Relaxed structures: GaAl3N4

One point defect at a time was put into GaAl3N4: N vacancy (site 2 of 5); Al vacancy (site 2 of 3). The perfect cell has 32 atoms. Its lattice was held, and the atoms relaxed.

GaAl3N4 (P-1), relaxed in r2SCAN (VASP):
{"group": "P-1", "cell": {"a": 2.888, "b": 5.002, "c": 9.581, "alpha": 94.98, "beta": 98.67, "gamma": 90.0}, "sites": [["Al", "2i", 0.0617, 0.6873, 0.1236], ["Al", "2i", 0.1862, 0.0616, 0.3725], ["Al", "2i", 0.4386, 0.813, 0.8772], ["Ga", "2i", 0.3132, 0.4373, 0.626], ["N", "1a", 0, 0, 0], ["N", "1e", 0.5, 0.5, 0], ["N", "2i", 0.1222, 0.3695, 0.2445], ["N", "2i", 0.2515, 0.7609, 0.5029], ["N", "2i", 0.3768, 0.1215, 0.7536]]}

GaAl3N4 (started in P-1), relaxed in PBEsol (VASP) (doubtful: it relaxed to a cell whose proportions differ from the given one's by over 8%):
{"group": "C2/m", "cell": {"a": 18.978, "b": 2.893, "c": 5.011, "beta": 95.04}, "sites": [["Al", "4i", 0.0614, 0.5, 0.1871], ["Al", "4i", 0.0619, 0, 0.6872], ["Al", "4i", 0.1862, 0, 0.0617], ["Ga", "4i", 0.1871, 0.5, 0.5627], ["N", "2a", 0, 0, 0], ["N", "2d", 0, 0.5, 0.5], ["N", "4i", 0.1224, 0, 0.3697], ["N", "4i", 0.1232, 0.5, 0.8785], ["N", "4i", 0.2486, 0.5, 0.2395]]}

A neutral N vacancy (site 2 of 5) in GaAl3N4 (P-1), 32-atom cell, relaxed in r2SCAN (VASP):
{"group": "P-1", "cell": {"a": 5.776, "b": 5.776, "c": 9.581, "alpha": 89.99, "beta": 81.33, "gamma": 60.0}, "sites": [["Al", "2i", 0.1234, 0.939, 0.6283], ["Al", "2i", 0.127, 0.685, 0.122], ["Al", "2i", 0.1274, 0.1867, 0.1206], ["Al", "2i", 0.3743, 0.3134, 0.8762], ["Al", "2i", 0.3745, 0.8132, 0.8793], ["Al", "2i", 0.3757, 0.0624, 0.3723], ["Ga", "2i", 0.1239, 0.4381, 0.6263], ["Ga", "2i", 0.3748, 0.562, 0.3739], ["N", "1c", 0, 0.5, 0], ["N", "1d", 0.5, 0, 0], ["N", "1e", 0.5, 0.5, 0], ["N", "2i", 0.0062, 0.2389, 0.4968], ["N", "2i", 0.244, 0.6336, 0.7573], ["N", "2i", 0.2489, 0.8779, 0.2454], ["N", "2i", 0.2495, 0.1221, 0.7546], ["N", "2i", 0.2547, 0.3686, 0.244], ["N", "2i", 0.4935, 0.7612, 0.503]]}

A neutral N vacancy (site 2 of 5) in GaAl3N4 (P-1), 32-atom cell, relaxed in PBEsol (VASP) (doubtful: it relaxed to a cell whose proportions differ from the given one's by over 8%):
{"group": "P-1", "cell": {"a": 5.786, "b": 5.786, "c": 9.599, "alpha": 90.01, "beta": 98.66, "gamma": 120.0}, "sites": [["Al", "2i", 0.1234, 0.0623, 0.3718], ["Al", "2i", 0.127, 0.8117, 0.8773], ["Al", "2i", 0.1276, 0.3142, 0.8792], ["Al", "2i", 0.3742, 0.6879, 0.1242], ["Al", "2i", 0.3747, 0.188, 0.1208], ["Al", "2i", 0.3757, 0.438, 0.6277], ["Ga", "2i", 0.1238, 0.5621, 0.374], ["Ga", "2i", 0.375, 0.9368, 0.6259], ["N", "1c", 0, 0.5, 0], ["N", "1d", 0.5, 0, 0], ["N", "1e", 0.5, 0.5, 0], ["N", "2i", 0.0061, 0.2451, 0.5031], ["N", "2i", 0.2439, 0.8775, 0.2426], ["N", "2i", 0.249, 0.1266, 0.7546], ["N", "2i", 0.2493, 0.3717, 0.2454], ["N", "2i", 0.2547, 0.6233, 0.7558], ["N", "2i", 0.4935, 0.2547, 0.497]]}

A neutral Al vacancy (site 2 of 3) in GaAl3N4 (P-1), 32-atom cell, spin-polarized, relaxed in r2SCAN (VASP):
31
Lattice="0 5.7757 0 0.4398 2.8878 -4.9828 -9.4714 -1.4439 -0.0013" pbc="T T T"
N -9.021 1.443 -4.979
N 0.42 5.777 -4.975
Al -5.544 4.333 -4.688
N -1.929 4.329 -4.386
N -1.955 7.222 -4.379
Al -7.904 2.867 -4.052
Al -7.895 5.799 -4.053
N -4.379 2.969 -3.761
N -4.374 5.692 -3.759
Al -0.87 2.879 -3.433
Al -0.848 5.783 -3.423
N -6.94 1.444 -3.06
N -6.887 4.332 -3.138
Ga -3.358 1.443 -2.849
Ga -3.201 4.333 -2.794
N 0.2 4.339 -2.494
N 0.201 7.214 -2.495
Ga -5.749 2.885 -2.173
Ga -5.748 5.775 -2.172
N -2.141 2.88 -1.839
N -2.139 5.782 -1.835
Al -8.258 1.446 -1.567
Al -8.111 4.331 -1.523
N -4.538 4.331 -1.26
N -4.592 1.444 -1.204
Al -1.089 1.439 -0.933
Al -1.079 4.338 -0.921
N -7.132 0.07 -0.641
N -7.131 2.819 -0.641
Al -3.539 -0.01 -0.312
Al -3.533 2.897 -0.312

A neutral Al vacancy (site 2 of 3) in GaAl3N4 (P-1), 32-atom cell, spin-polarized, relaxed in PBEsol (VASP) (doubtful):
31
Lattice="0 5.7864 0 0.4408 2.8932 -4.9917 -9.4891 -1.4466 -0.0011" pbc="T T T"
N 0.42 5.788 -4.983
N -9.039 7.231 -4.989
Al -5.562 4.34 -4.694
N -1.928 4.338 -4.399
N -1.957 7.236 -4.39
Al -7.911 2.864 -4.062
Al -7.904 5.818 -4.063
N -4.38 2.975 -3.764
N -4.376 5.704 -3.763
Al -0.875 2.888 -3.436
Al -0.849 5.791 -3.429
N -6.953 1.446 -3.058
N -6.9 4.339 -3.143
Ga -3.377 1.446 -2.865
Ga -3.235 4.341 -2.803
N 0.199 4.348 -2.501
N 0.201 7.226 -2.502
Ga -5.763 2.892 -2.169
Ga -5.763 5.787 -2.169
N -2.144 2.883 -1.844
N -2.143 5.797 -1.841
Al -8.247 1.448 -1.564
Al -8.114 4.339 -1.515
N -4.545 4.339 -1.263
N -4.601 1.447 -1.203
Al -1.088 1.443 -0.937
Al -1.076 4.344 -0.93
N -7.152 0.07 -0.645
N -7.151 2.822 -0.644
Al -3.547 -0.014 -0.311
Al -3.541 2.907 -0.31
